Relaxed structures: Li4MgZnSiGeO8

Hydrostatic pressure was applied to Li4MgZnSiGeO8. The atoms and the lattice relaxed at each pressure.

Li4MgZnSiGeO8 (Pm), at 1.5 GPa, relaxed in PBEsol:
{"group": "Pm", "cell": {"a": 4.937, "b": 6.163, "c": 5.404, "beta": 90.11}, "sites": [["Ge", "1b", 0.9837, 0.5, 0.8257], ["Li", "2c", 0.4883, 0.2447, 0.6648], ["Li", "2c", 0.9912, 0.2474, 0.3319], ["Mg", "1a", 0.9887, 0, 0.8416], ["O", "1a", 0.1507, 0, 0.1716], ["O", "1a", 0.5913, 0, 0.8831], ["O", "1b", 0.0913, 0.5, 0.1388], ["O", "1b", 0.6254, 0.5, 0.8257], ["O", "2c", 0.0961, 0.2653, 0.6721], ["O", "2c", 0.5944, 0.2183, 0.3176], ["Si", "1a", 0.4826, 0, 0.1711], ["Zn", "1b", 0.4903, 0.5, 0.1696]]}

Li4MgZnSiGeO8 (Pm), at 3 GPa, relaxed in PBEsol:
{"group": "Pm", "cell": {"a": 4.908, "b": 6.146, "c": 5.37, "beta": 90.1}, "sites": [["Ge", "1b", 0.9838, 0.5, 0.8252], ["Li", "2c", 0.4886, 0.2445, 0.6648], ["Li", "2c", 0.991, 0.2474, 0.3318], ["Mg", "1a", 0.9891, 0, 0.8403], ["O", "1a", 0.1492, 0, 0.1725], ["O", "1a", 0.5906, 0, 0.8817], ["O", "1b", 0.0902, 0.5, 0.1402], ["O", "1b", 0.6238, 0.5, 0.8249], ["O", "2c", 0.0971, 0.2652, 0.6711], ["O", "2c", 0.5954, 0.2183, 0.3186], ["Si", "1a", 0.4826, 0, 0.1715], ["Zn", "1b", 0.4906, 0.5, 0.1714]]}

Li4MgZnSiGeO8 (Pm), at 4.5 GPa, relaxed in PBEsol:
{"group": "Pm", "cell": {"a": 4.88, "b": 6.131, "c": 5.338, "beta": 90.09}, "sites": [["Ge", "1b", 0.9838, 0.5, 0.8248], ["Li", "2c", 0.489, 0.2443, 0.6649], ["Li", "2c", 0.9909, 0.2474, 0.3316], ["Mg", "1a", 0.9895, 0, 0.839], ["O", "1a", 0.1478, 0, 0.1732], ["O", "1a", 0.5898, 0, 0.8804], ["O", "1b", 0.0892, 0.5, 0.1416], ["O", "1b", 0.6223, 0.5, 0.8242], ["O", "2c", 0.098, 0.2651, 0.6701], ["O", "2c", 0.5963, 0.2183, 0.3195], ["Si", "1a", 0.4825, 0, 0.1719], ["Zn", "1b", 0.491, 0.5, 0.173]]}

Li4MgZnSiGeO8 (Pm), at 6 GPa, relaxed in PBEsol:
{"group": "Pm", "cell": {"a": 4.854, "b": 6.117, "c": 5.308, "beta": 90.09}, "sites": [["Ge", "1b", 0.9839, 0.5, 0.8243], ["Li", "2c", 0.4893, 0.2442, 0.665], ["Li", "2c", 0.9908, 0.2474, 0.3313], ["Mg", "1a", 0.9898, 0, 0.8377], ["O", "1a", 0.1464, 0, 0.1739], ["O", "1a", 0.5891, 0, 0.8791], ["O", "1b", 0.0883, 0.5, 0.1429], ["O", "1b", 0.6208, 0.5, 0.8235], ["O", "2c", 0.0988, 0.265, 0.6692], ["O", "2c", 0.5971, 0.2183, 0.3203], ["Si", "1a", 0.4825, 0, 0.1723], ["Zn", "1b", 0.4913, 0.5, 0.1747]]}
